Relaxed structures: Sn2SSe3

In Sn2SSe3, a fraction x of the Sn atoms was replaced by Ge. Every composition used one cell of 12 atoms with 4 of these sites, and the atoms and the lattice relaxed.

Sn2SSe3 (Pmn21), relaxed in rVV10 (our DFT code):
{"group": "Pmn2_1", "cell": {"a": 3.883, "b": 6.713, "c": 12.096}, "sites": [["S", "2a", 0, 0.75, 0.1207], ["Se", "2a", 0, 0.0804, 0.3663], ["Se", "2a", 0, 0.4145, 0.866], ["Se", "2a", 0, 0.7478, 0.6358], ["Sn", "2a", 0, 0.0816, 0.0012], ["Sn", "2a", 0, 0.4141, 0.4987]]}

Sn2SSe3 (Pmn21), relaxed in rev-vdW-DF2 (CP2K):
{"group": "Pmn2_1", "cell": {"a": 3.873, "b": 6.698, "c": 12.102}, "sites": [["S", "2a", 0, 0.7499, 0.121], ["Se", "2a", 0, 0.0807, 0.3666], ["Se", "2a", 0, 0.4147, 0.8663], ["Se", "2a", 0, 0.7482, 0.6352], ["Sn", "2a", 0, 0.0817, 0.001], ["Sn", "2a", 0, 0.4145, 0.4986]]}

Sn3GeS2Se6 (Pm), relaxed in rVV10 (our DFT code):
{"group": "Pm", "cell": {"a": 6.63, "b": 3.832, "c": 11.945, "beta": 90.08}, "sites": [["Ge", "1a", 0.0806, 0, 0], ["S", "1a", 0.764, 0, 0.1184], ["S", "1b", 0.2509, 0.5, 0.6234], ["Se", "1a", 0.0794, 0, 0.3641], ["Se", "1a", 0.4035, 0, 0.8677], ["Se", "1a", 0.7472, 0, 0.6403], ["Se", "1b", 0.24, 0.5, 0.1309], ["Se", "1b", 0.5851, 0.5, 0.3631], ["Se", "1b", 0.9308, 0.5, 0.87], ["Sn", "1a", 0.4137, 0, 0.4987], ["Sn", "1b", 0.5866, 0.5, 0.9987], ["Sn", "1b", 0.9182, 0.5, 0.5022]]}

Sn3GeS2Se6 (Pm), relaxed in rev-vdW-DF2 (CP2K):
{"group": "Pm", "cell": {"a": 6.601, "b": 3.818, "c": 11.96, "beta": 90.0}, "sites": [["Ge", "1a", 0.0802, 0, 0.9998], ["S", "1a", 0.7651, 0, 0.1182], ["S", "1b", 0.2511, 0.5, 0.624], ["Se", "1a", 0.0804, 0, 0.3646], ["Se", "1a", 0.4022, 0, 0.868], ["Se", "1a", 0.7476, 0, 0.6398], ["Se", "1b", 0.238, 0.5, 0.1298], ["Se", "1b", 0.5856, 0.5, 0.3636], ["Se", "1b", 0.931, 0.5, 0.8703], ["Sn", "1a", 0.4145, 0, 0.4989], ["Sn", "1b", 0.5859, 0.5, 0.9983], ["Sn", "1b", 0.9184, 0.5, 0.5021]]}

SnGeSSe3 (Pm), relaxed in r2SCAN+D3(BJ) (our DFT code):
{"group": "Pm", "cell": {"a": 6.362, "b": 3.671, "c": 12.241, "beta": 90.28}, "sites": [["Ge", "1a", 0.0807, 0, 0.9983], ["Ge", "1a", 0.4146, 0, 0.4992], ["S", "1a", 0.7672, 0, 0.1142], ["S", "1b", 0.2643, 0.5, 0.6127], ["Se", "1a", 0.0956, 0, 0.3742], ["Se", "1a", 0.401, 0, 0.8725], ["Se", "1a", 0.7342, 0, 0.6296], ["Se", "1b", 0.2365, 0.5, 0.1233], ["Se", "1b", 0.5737, 0.5, 0.3766], ["Se", "1b", 0.9277, 0.5, 0.8742], ["Sn", "1b", 0.585, 0.5, 0.9996], ["Sn", "1b", 0.9195, 0.5, 0.5029]]}

SnGeSSe3 (Pm), relaxed in rVV10 (our DFT code):
{"group": "Pm", "cell": {"a": 6.537, "b": 3.781, "c": 11.871, "beta": 90.64}, "sites": [["Ge", "1a", 0.0811, 0, 0.9987], ["Ge", "1a", 0.4132, 0, 0.4978], ["S", "1a", 0.7662, 0, 0.1206], ["S", "1b", 0.2643, 0.5, 0.6189], ["Se", "1a", 0.0911, 0, 0.3674], ["Se", "1a", 0.401, 0, 0.865], ["Se", "1a", 0.7351, 0, 0.6387], ["Se", "1b", 0.2405, 0.5, 0.1314], ["Se", "1b", 0.5744, 0.5, 0.369], ["Se", "1b", 0.9276, 0.5, 0.8669], ["Sn", "1b", 0.586, 0.5, 0.9988], ["Sn", "1b", 0.9195, 0.5, 0.5042]]}

SnGeSSe3 (Pm), relaxed in rev-vdW-DF2 (CP2K):
{"group": "Pm", "cell": {"a": 6.501, "b": 3.757, "c": 11.902, "beta": 90.49}, "sites": [["Ge", "1a", 0.0804, 0, 0.9985], ["Ge", "1a", 0.4142, 0, 0.4986], ["S", "1a", 0.7669, 0, 0.12], ["S", "1b", 0.2655, 0.5, 0.619], ["Se", "1a", 0.0933, 0, 0.3684], ["Se", "1a", 0.3997, 0, 0.8653], ["Se", "1a", 0.7345, 0, 0.6379], ["Se", "1b", 0.2384, 0.5, 0.1301], ["Se", "1b", 0.5744, 0.5, 0.37], ["Se", "1b", 0.9278, 0.5, 0.8673], ["Sn", "1b", 0.585, 0.5, 0.9983], ["Sn", "1b", 0.9197, 0.5, 0.504]]}

SnGe3S2Se6 (Pm), relaxed in rVV10 (our DFT code):
{"group": "Pm", "cell": {"a": 6.434, "b": 3.719, "c": 11.851, "beta": 90.47}, "sites": [["Ge", "1a", 0.4143, 0, 0.5027], ["Ge", "1b", 0.5852, 0.5, 0.0022], ["Ge", "1b", 0.9213, 0.5, 0.499], ["S", "1a", 0.7355, 0, 0.8797], ["S", "1b", 0.2475, 0.5, 0.3845], ["Se", "1a", 0.0831, 0, 0.6294], ["Se", "1a", 0.4244, 0, 0.1328], ["Se", "1a", 0.7477, 0, 0.3706], ["Se", "1b", 0.2648, 0.5, 0.8606], ["Se", "1b", 0.589, 0.5, 0.6288], ["Se", "1b", 0.9073, 0.5, 0.1355], ["Sn", "1a", 0.0799, 0, 0.9967]]}

SnGe3S2Se6 (Pm), relaxed in rev-vdW-DF2 (CP2K):
{"group": "Pm", "cell": {"a": 6.387, "b": 3.685, "c": 11.934, "beta": 90.42}, "sites": [["Ge", "1a", 0.4156, 0, 0.5024], ["Ge", "1b", 0.5838, 0.5, 0.0015], ["Ge", "1b", 0.9219, 0.5, 0.4997], ["S", "1a", 0.7338, 0, 0.8802], ["S", "1b", 0.249, 0.5, 0.3855], ["Se", "1a", 0.0845, 0, 0.6285], ["Se", "1a", 0.4244, 0, 0.1315], ["Se", "1a", 0.7496, 0, 0.3724], ["Se", "1b", 0.2644, 0.5, 0.8619], ["Se", "1b", 0.5891, 0.5, 0.6278], ["Se", "1b", 0.9047, 0.5, 0.1342], ["Sn", "1a", 0.0793, 0, 0.9971]]}

Ge2SSe3 (Pmn21), relaxed in rVV10 (our DFT code):
{"group": "Pmn2_1", "cell": {"a": 3.66, "b": 6.326, "c": 11.768}, "sites": [["Ge", "2a", 0, 0.08, 0.0017], ["Ge", "2a", 0, 0.4125, 0.4979], ["S", "2a", 0, 0.7515, 0.1175], ["Se", "2a", 0, 0.0803, 0.3693], ["Se", "2a", 0, 0.4145, 0.8693], ["Se", "2a", 0, 0.7473, 0.6329]]}

Ge2SSe3 (Pmn21), relaxed in rev-vdW-DF2 (CP2K):
{"group": "Pmn2_1", "cell": {"a": 3.618, "b": 6.266, "c": 11.89}, "sites": [["Ge", "2a", 0, 0.0802, 0.0011], ["Ge", "2a", 0, 0.4132, 0.4987], ["S", "2a", 0, 0.7514, 0.1165], ["Se", "2a", 0, 0.0816, 0.3707], ["Se", "2a", 0, 0.4146, 0.8708], ["Se", "2a", 0, 0.7484, 0.6309]]}
